Monoclinic LuAlCl6 from first principles

This crystal was derived from YAlCl6 (C2) by replacing Y by Lu.

How was it computed?
HSE06+D3: hybrid DFT (VASP), gave the structure
r2SCAN+D3(BJ): meta-GGA DFT (VASP), relaxed for itself
PET-OMAD-S+D3(BJ): machine-learned potential, relaxed for itself
mTASK: meta-GGA DFT (VASP), at the HSE06+D3 geometry

Computing times, on virtual CPUs of a shared Intel Xeon server
Method | k-points | One run
HSE06+D3 (VASP) | 3×3×3 | 4.4 min on 16 CPUs
r2SCAN+D3(BJ) (VASP) | 5×5×4 | 3.9 min on 2 CPUs
mBJ (VASP) | 5×5×4 | 9.4 min on 1 CPU
mTASK (VASP) | 5×5×4 | 9.1 min on 1 CPU
PBEsol0 (VASP) | 3×3×2 | 1.8 min on 12 CPUs
HSE06+BSE (VASP) | 4×4×4 | 17 min on 16 CPUs
PET-OMAD-S+D3(BJ) | n/a | under 1 s on 1 CPU
One run is the wall time to compute the 8-atom cell from scratch, at fixed geometry with those k-points, plus any analysis of its bands, orbitals and charges, which differs between methods. Semilocal runs correct the energies, forces and stresses of HSE06+D3 (VASP) for a coarse k-mesh, and a single run's time leaves them out. The time of a method with +BSE in its name includes its semilocal bands and screening, but not the run whose gap it borrows.

HSE06+D3 (VASP): In tests on layered crystals, this functional mostly had a layer's own lattice within 1%, but put the layers 2 to 3% too far apart. mTASK is a more strongly nonlocal form of the meta-GGA TASK, made for the gaps of low-dimensional materials. The HSE06+D3 k-mesh is coarse, which can put its gap about 0.05 eV off.

Where are the atoms?
The crystal is monoclinic (C2). Its primitive cell in POSCAR format:
LuAlCl6
1.0
3.1884 5.5159 0
-6.3711 0.004 0
1.0647 -1.8466 6.0467
Al Cl Lu
1 6 1
Direct
0.6681 0.3319 0
0.0334 0.396 0.2291
0.604 0.9666 0.7709
0.885 0.559 0.7766
0.441 0.115 0.2234
0.7537 0.7096 0.227
0.2904 0.2463 0.773
0.0006 0.9994 0

Lu has 6 Cl at 2.59 to 2.60 Å; Al has 6 Cl at 2.32 to 2.34 Å.

What is known of its stability?
At 0 K, PET-OMAD-S+D3(BJ) finds no imaginary vibration in a supercell of 64 atoms.

What does the calculation predict?
Property | Method and value
Band gap (eV) | HSE06+D3 gives 6.19, r2SCAN+D3(BJ) gives 5.28, mTASK gives 7.17
Formation energy (eV/atom) | r2SCAN+D3(BJ) gives −2.195, PET-OMAD-S+D3(BJ) gives −1.858
Volume per atom (Å³) | HSE06+D3 gives 26.57, r2SCAN+D3(BJ) gives 25.13, PET-OMAD-S+D3(BJ) gives 24.15
Bulk modulus (GPa) | PET-OMAD-S+D3(BJ) gives 15
Harmonic-mean electron mass (m_e) | r2SCAN+D3(BJ) gives 1.137

In HSE06+D3 the gap is indirect; the conduction edge is mainly Lu d and Al s.